Crystal record: Sn5MgS4Te2 (P3m1)

Sn5MgS4Te2 was modelled from Cd5ZnS4Te2 (P3m1; itself made from CdS by substitution) by replacing Zn by Mg, then replacing Cd by Sn.

Method
We optimised the atoms and lattice with plane-wave PBEsol, keeping the symmetry. For comparison we relaxed it with the hybrid HSE06.

Computing times, on virtual CPUs of a shared AMD EPYC server
Method | k-points | One run
PBEsol | 9×9×2 | 94 s on 1 CPU
HSE06 | 9×9×2 | 1.9 min on 12 CPUs
One run is the wall time to compute the 12-atom cell from scratch, at fixed geometry with those k-points, plus any analysis of its bands, orbitals and charges, which differs between methods.

An atom moved by 1.0 Å as the cell relaxed, so its bonds may not be those that it was built with. A machine-learned potential finds that this structure, once disturbed, distorts and gains at least 110 meV per atom. Spin-orbit coupling is left out of the properties listed below, though the crystal holds Te. The formation energy's elemental references include the S8 molecule.

Structure
data_Sn5MgS4Te2
_symmetry_space_group_name_H-M 'P3m1'
_symmetry_Int_Tables_number 156
_cell_length_a 4.689
_cell_length_b 4.689
_cell_length_c 20.539
_cell_angle_alpha 90
_cell_angle_beta 90
_cell_angle_gamma 120
loop_
_atom_site_label
_atom_site_fract_x
_atom_site_fract_y
_atom_site_fract_z
S1 0.3333 0.6667 0.3298
S2 0 0 0.1933
S3 0.3333 0.6667 0.5851
S4 0 0 0.4604
Mg1 0.3333 0.6667 0.4649
Sn1 0.3333 0.6667 0.1921
Sn2 0 0 0.0453
Sn3 0 0 0.3317
Sn4 0.3333 0.6667 0.8201
Sn5 0 0 0.5988
Te1 0.3333 0.6667 0.9778
Te2 0 0 0.7547

Stability
At 0 K, PBEsol finds a vibration that is very soft or unstable.

Properties
Property | Method and value
Band gap (eV) | PBEsol gives 0.07, HSE06 gives 0.32
Formation energy (eV/atom) | PBEsol gives −0.348, HSE06 gives −0.340
Volume per atom (Å³) | PBEsol gives 32.58, HSE06 gives 34.75
Harmonic-mean electron mass (m_e) | HSE06 gives 0.411

r2SCAN in a DFT program has no result, as its relaxation didn't settle in 14 steps. The machine-learned potential MACE-MPA-0 has no result, as it relaxes the crystal to another structure.